Relaxed structures: InGaAlN3

The amount of C in InGaAlN3 was varied, by putting it in place of one N atom (next to 1 Al and 3 Ga) in cells of 36 and 12 atoms. In each cell the atoms and the lattice relaxed.

InGaAlN3 (P3m1), relaxed in PBEsol (VASP):
{"group": "P3m1", "cell": {"a": 3.266, "c": 16.083}, "sites": [["Al", "1a", 0, 0, 0.6783], ["Al", "1a", 0, 0, 0.9903], ["Ga", "1a", 0, 0, 0.3343], ["Ga", "1b", "1/3", "2/3", 0.8349], ["In", "1b", "1/3", "2/3", 0.1613], ["In", "1b", "1/3", "2/3", 0.5085], ["N", "1a", 0, 0, 0.1065], ["N", "1a", 0, 0, 0.4538], ["N", "1a", 0, 0, 0.7957], ["N", "1b", "1/3", "2/3", 0.2963], ["N", "1b", "1/3", "2/3", 0.6441], ["N", "1b", "1/3", "2/3", 0.956]]}

C substituting for N (next to 1 Al and 3 Ga) in InGaAlN3 (P3m1), 5.56% C, spin-polarized, relaxed in PBEsol (VASP):
{"group": "P31m", "cell": {"a": 5.664, "c": 16.132}, "sites": [["Al", "1a", 0, 0, 0.0121], ["Al", "1a", 0, 0, 0.3229], ["Al", "2b", "1/3", "2/3", 0.0093], ["Al", "2b", "1/3", "2/3", 0.3215], ["C", "1a", 0, 0, 0.2016], ["Ga", "1a", 0, 0, 0.6656], ["Ga", "2b", "1/3", "2/3", 0.6663], ["Ga", "3c", 0, 0.3331, 0.1643], ["In", "3c", 0, 0.3319, 0.8386], ["In", "3c", 0, 0.3344, 0.4918], ["N", "1a", 0, 0, 0.5466], ["N", "1a", 0, 0, 0.8945], ["N", "2b", "1/3", "2/3", 0.2037], ["N", "2b", "1/3", "2/3", 0.5475], ["N", "2b", "1/3", "2/3", 0.8924], ["N", "3c", 0, 0.3328, 0.7042], ["N", "3c", 0, 0.3357, 0.3577], ["N", "3c", 0, 0.3372, 0.0418]]}

C substituting for N (next to 1 Al and 3 Ga) in InGaAlN3 (P3m1), 16.7% C, spin-polarized, relaxed in PBEsol (VASP):
12
Lattice="3.264 0 0 -1.632 2.8267 0 0 0 16.3982" pbc="T T T"
N 1.632 0.942 1.789
In 0 0 2.68
N 0 0 4.843
Ga 1.632 0.942 5.466
N 1.632 0.942 7.381
In 0 0 8.289
N 0 0 10.444
Al 1.632 0.942 11.034
C 1.632 0.942 13.031
Ga 0 0 13.812
N 0 0 15.776
Al 1.632 0.942 16.307
